Relaxed structures: Ta2Nb5

In Ta2Nb5, every Ta atom was replaced by Ti, V, Hf or W. Each began in the structure of Ta2Nb5, and the atoms and the lattice relaxed within its symmetry.

Ta2Nb5 (R-3m), relaxed in BEEF-vdW (VASP):
{"group": "R-3m", "cell": {"a": 4.692, "c": 20.12}, "sites": [["Nb", "3a", 0, 0, 0], ["Nb", "6c", 0, 0, 0.285], ["Nb", "6c", 0, 0, 0.4291], ["Ta", "6c", 0, 0, 0.1426]]}

Ta2Nb5 (R-3m), relaxed in LDA (GPAW):
{"group": "R-3m", "cell": {"a": 4.586, "c": 19.688}, "sites": [["Nb", "3a", 0, 0, 0], ["Nb", "6c", 0, 0, 0.2853], ["Nb", "6c", 0, 0, 0.429], ["Ta", "6c", 0, 0, 0.1426]]}

Ta2Nb5 (R-3m), relaxed in HSE06 (our DFT code):
{"group": "R-3m", "cell": {"a": 4.659, "c": 20.034}, "sites": [["Nb", "3a", 0, 0, 0], ["Nb", "6c", 0, 0, 0.2846], ["Nb", "6c", 0, 0, 0.4296], ["Ta", "6c", 0, 0, 0.1424]]}

Ti2Nb5 (R-3m), relaxed in r2SCAN (our DFT code):
{"group": "R-3m", "cell": {"a": 4.605, "c": 20.261}, "sites": [["Nb", "3a", 0, 0, 0], ["Nb", "6c", 0, 0, 0.2838], ["Nb", "6c", 0, 0, 0.4305], ["Ti", "6c", 0, 0, 0.1427]]}

Ti2Nb5 (R-3m), relaxed in PBEsol (our DFT code):
{"group": "R-3m", "cell": {"a": 4.573, "c": 19.939}, "sites": [["Nb", "3a", 0, 0, 0], ["Nb", "6c", 0, 0, 0.2841], ["Nb", "6c", 0, 0, 0.4302], ["Ti", "6c", 0, 0, 0.1428]]}

Ti2Nb5 (R-3m), relaxed in BEEF-vdW (VASP):
{"group": "R-3m", "cell": {"a": 4.631, "c": 20.207}, "sites": [["Nb", "3a", 0, 0, 0], ["Nb", "6c", 0, 0, 0.2841], ["Nb", "6c", 0, 0, 0.4302], ["Ti", "6c", 0, 0, 0.1429]]}

Ti2Nb5 (R-3m), relaxed in HSE06 (our DFT code):
{"group": "R-3m", "cell": {"a": 4.566, "c": 20.444}, "sites": [["Nb", "3a", 0, 0, 0], ["Nb", "6c", 0, 0, 0.2835], ["Nb", "6c", 0, 0, 0.4316], ["Ti", "6c", 0, 0, 0.1433]]}

V2Nb5 (R-3m), relaxed in r2SCAN (our DFT code):
{"group": "R-3m", "cell": {"a": 4.54, "c": 19.652}, "sites": [["Nb", "3a", 0, 0, 0], ["Nb", "6c", 0, 0, 0.282], ["Nb", "6c", 0, 0, 0.4319], ["V", "6c", 0, 0, 0.1452]]}

V2Nb5 (R-3m), relaxed in PBEsol (our DFT code):
{"group": "R-3m", "cell": {"a": 4.505, "c": 19.44}, "sites": [["Nb", "3a", 0, 0, 0], ["Nb", "6c", 0, 0, 0.282], ["Nb", "6c", 0, 0, 0.4316], ["V", "6c", 0, 0, 0.1449]]}

V2Nb5 (R-3m), relaxed in BEEF-vdW (VASP):
{"group": "R-3m", "cell": {"a": 4.565, "c": 19.688}, "sites": [["Nb", "3a", 0, 0, 0], ["Nb", "6c", 0, 0, 0.2822], ["Nb", "6c", 0, 0, 0.4315], ["V", "6c", 0, 0, 0.1449]]}

V2Nb5 (R-3m), relaxed in HSE06 (our DFT code):
{"group": "R-3m", "cell": {"a": 4.528, "c": 19.508}, "sites": [["Nb", "3a", 0, 0, 0], ["Nb", "6c", 0, 0, 0.2818], ["Nb", "6c", 0, 0, 0.4328], ["V", "6c", 0, 0, 0.1463]]}

Hf2Nb5 (R-3m), relaxed in PBEsol (our DFT code):
{"group": "R-3m", "cell": {"a": 4.698, "c": 20.307}, "sites": [["Hf", "6c", 0, 0, 0.14], ["Nb", "3a", 0, 0, 0], ["Nb", "6c", 0, 0, 0.2865], ["Nb", "6c", 0, 0, 0.4267]]}

Hf2Nb5 (R-3m), relaxed in BEEF-vdW (VASP):
{"group": "R-3m", "cell": {"a": 4.76, "c": 20.603}, "sites": [["Hf", "6c", 0, 0, 0.1396], ["Nb", "3a", 0, 0, 0], ["Nb", "6c", 0, 0, 0.2861], ["Nb", "6c", 0, 0, 0.4268]]}

Hf2Nb5 (R-3m), relaxed in LDA (GPAW):
{"group": "R-3m", "cell": {"a": 4.655, "c": 20.053}, "sites": [["Hf", "6c", 0, 0, 0.1403], ["Nb", "3a", 0, 0, 0], ["Nb", "6c", 0, 0, 0.2868], ["Nb", "6c", 0, 0, 0.4266]]}

Hf2Nb5 (R-3m), relaxed in HSE06 (our DFT code):
{"group": "R-3m", "cell": {"a": 4.711, "c": 20.841}, "sites": [["Hf", "6c", 0, 0, 0.1374], ["Nb", "3a", 0, 0, 0], ["Nb", "6c", 0, 0, 0.2846], ["Nb", "6c", 0, 0, 0.4263]]}

W2Nb5 (R-3m), relaxed in r2SCAN (our DFT code):
{"group": "R-3m", "cell": {"a": 4.586, "c": 19.885}, "sites": [["Nb", "3a", 0, 0, 0], ["Nb", "6c", 0, 0, 0.2838], ["Nb", "6c", 0, 0, 0.43], ["W", "6c", 0, 0, 0.1444]]}

W2Nb5 (R-3m), relaxed in PBEsol (our DFT code):
{"group": "R-3m", "cell": {"a": 4.558, "c": 19.668}, "sites": [["Nb", "3a", 0, 0, 0], ["Nb", "6c", 0, 0, 0.2839], ["Nb", "6c", 0, 0, 0.4299], ["W", "6c", 0, 0, 0.1443]]}

W2Nb5 (R-3m), relaxed in BEEF-vdW (VASP):
{"group": "R-3m", "cell": {"a": 4.613, "c": 19.917}, "sites": [["Nb", "3a", 0, 0, 0], ["Nb", "6c", 0, 0, 0.284], ["Nb", "6c", 0, 0, 0.4299], ["W", "6c", 0, 0, 0.1443]]}

W2Nb5 (R-3m), relaxed in HSE06 (our DFT code):
{"group": "R-3m", "cell": {"a": 4.547, "c": 20.034}, "sites": [["Nb", "3a", 0, 0, 0], ["Nb", "6c", 0, 0, 0.2839], ["Nb", "6c", 0, 0, 0.4301], ["W", "6c", 0, 0, 0.1445]]}

W2Nb5 (R-3m), held on the lattice of Ta2Nb5, relaxed in r2SCAN (our DFT code):
{"group": "R-3m", "cell": {"a": 4.672, "c": 20.04}, "sites": [["Nb", "3a", 0, 0, 0], ["Nb", "6c", 0, 0, 0.2836], ["Nb", "6c", 0, 0, 0.4301], ["W", "6c", 0, 0, 0.1446]]}

W2Nb5 (R-3m), held on the lattice of Ta2Nb5, relaxed in PBEsol (our DFT code):
{"group": "R-3m", "cell": {"a": 4.631, "c": 19.877}, "sites": [["Nb", "3a", 0, 0, 0], ["Nb", "6c", 0, 0, 0.2837], ["Nb", "6c", 0, 0, 0.43], ["W", "6c", 0, 0, 0.1444]]}

W2Nb5 (R-3m), held on the lattice of Ta2Nb5, relaxed in BEEF-vdW (VASP):
{"group": "R-3m", "cell": {"a": 4.692, "c": 20.115}, "sites": [["Nb", "3a", 0, 0, 0], ["Nb", "6c", 0, 0, 0.2838], ["Nb", "6c", 0, 0, 0.43], ["W", "6c", 0, 0, 0.1445]]}

W2Nb5 (R-3m), held on the lattice of Ta2Nb5, relaxed in HSE06 (our DFT code):
{"group": "R-3m", "cell": {"a": 4.66, "c": 20.028}, "sites": [["Nb", "3a", 0, 0, 0], ["Nb", "6c", 0, 0, 0.2836], ["Nb", "6c", 0, 0, 0.4299], ["W", "6c", 0, 0, 0.1446]]}
